Relaxed structures: W

The outermost plane of W on both faces of a (110) film of W was replaced by Fe, Nb or Ag. The film has 5 atoms in its cell. They relaxed, at the in-plane lattice that an earlier step gave it.

A (110) film of W, about 11 Å thick, with Fe for the outermost W, spin-polarized, relaxed in PBE (Quantum ESPRESSO):
5
Lattice="2.7591 0 0 -0.9197 2.6013 0 0 0 21.862" pbc="T T F"
Fe 0.92 1.301 6.739
W 0 0 8.678
W 0.92 1.301 10.931
W 0 0 13.184
Fe 0.92 1.301 15.123

A (110) film of W, about 11 Å thick, with Ag for the outermost W, relaxed in PBE (Quantum ESPRESSO):
5
Lattice="2.7591 0 0 -0.9197 2.6013 0 0 0 21.862" pbc="T T F"
Ag 0.92 1.301 6.329
W 0 0 8.727
W 0.92 1.301 10.931
W 0 0 13.135
Ag 0.92 1.301 15.533
